Monoclinic Ga3Al4P2As5 from first principles

The starting structure is that of AlAs (F-43m), with 3/7 of the Al replaced by Ga and 2/7 of the As replaced by P in one ordered arrangement.

Structure relaxed by PBEsol in the program VASP. Relaxed separately: the machine-learned potential PET-MAD-S 1.6+D3(BJ).

Computing times, on virtual CPUs of a shared server
Method | k-points | One run
PBEsol (VASP) | 7×7×3 | not given
r2SCAN+D3(BJ) (GPAW) | 7×7×3 | 20 min on 8 CPUs
PET-MAD-S 1.6+D3(BJ) | n/a | under 1 s on 1 CPU
One run is the wall time to compute the 14-atom cell from scratch, at fixed geometry with those k-points, plus any analysis of its bands, orbitals and charges, which differs between methods.

The formation energy's elemental references include orthorhombic P. The hardness isn't simulated, but is estimated as 0.151 times the shear modulus, by Teter's empirical rule. In tests on known covalent crystals, that was typically within 20% of the measured hardness, and at times 50% off. It leaves out the hardening of real samples by alloying, dopants and other defects.

data_Ga3Al4P2As5
_symmetry_space_group_name_H-M 'Cm'
_symmetry_Int_Tables_number 8
_cell_length_a 17.285
_cell_length_b 3.968
_cell_length_c 9.714
_cell_angle_alpha 90
_cell_angle_beta 111.99
_cell_angle_gamma 90
loop_
_atom_site_label
_atom_site_fract_x
_atom_site_fract_y
_atom_site_fract_z
Al1 0.0006 0 0.0026
Al2 0.5664 0 0.7068
Al3 0.7182 0 0.1388
Al4 0.286 0 0.863
P1 0.2873 0 0.1088
P2 0.4264 0 0.5341
Ga1 0.144 0 0.4292
Ga2 0.8592 0 0.5698
Ga3 0.4257 0 0.2896
As1 0.5726 0 0.9635
As2 0.142 0 0.6792
As3 0.7156 0 0.3895
As4 0.8573 0 0.8213
As5 0.9988 0 0.2537

Property | PBEsol | PET-MAD-S 1.6+D3(BJ)
Formation energy (eV/atom) | −0.409 | −0.553
Mean static permittivity | 12.6 | n/a
Bulk modulus (GPa) | 75 | 72
Vickers hardness estimate (GPa) | 6.5 | 6.4

At 0 K, PBEsol finds no imaginary vibration at the zone centre.